Relaxed structures: NiWO4

Biaxial strain was applied to NiWO4 in the (100) plane. Positive strain is tensile. The atoms and the rest of the lattice relaxed, so that the only stress is the imposed one.

NiWO4 (P2/c), -1% biaxial strain in the (100) plane, spin-polarized, relaxed in PBEsol (VASP):
{"group": "P2/c", "cell": {"a": 4.584, "b": 5.569, "c": 4.858, "beta": 90.18}, "sites": [["Ni", "2f", 0.5, 0.3465, 0.75], ["O", "4g", 0.2234, 0.11, 0.5741], ["O", "4g", 0.2626, 0.3817, 0.0916], ["W", "2e", 0, 0.1792, 0.25]]}

NiWO4 (P2/c), -2% biaxial strain in the (100) plane, spin-polarized, relaxed in PBEsol (VASP):
{"group": "P2/c", "cell": {"a": 4.637, "b": 5.513, "c": 4.809, "beta": 90.33}, "sites": [["Ni", "2f", 0.5, 0.3447, 0.75], ["O", "4g", 0.2224, 0.1096, 0.5752], ["O", "4g", 0.2626, 0.3835, 0.0908], ["W", "2e", 0, 0.1819, 0.25]]}

NiWO4 (P2/c), -3% biaxial strain in the (100) plane, spin-polarized, relaxed in PBEsol (VASP):
{"group": "P2/c", "cell": {"a": 4.691, "b": 5.456, "c": 4.76, "beta": 90.49}, "sites": [["Ni", "2f", 0.5, 0.3429, 0.75], ["O", "4g", 0.2211, 0.1092, 0.5764], ["O", "4g", 0.2627, 0.3853, 0.0899], ["W", "2e", 0, 0.1849, 0.25]]}

NiWO4 (P2/c), -3% biaxial strain in the (100) plane, other dimensions held, spin-polarized, relaxed in PBEsol (VASP):
{"group": "P2/c", "cell": {"a": 4.532, "b": 5.456, "c": 4.76, "beta": 90.05}, "sites": [["Ni", "2f", 0.5, 0.3442, 0.75], ["O", "4g", 0.2287, 0.1082, 0.5753], ["O", "4g", 0.2631, 0.387, 0.0879], ["W", "2e", 0, 0.1812, 0.25]]}
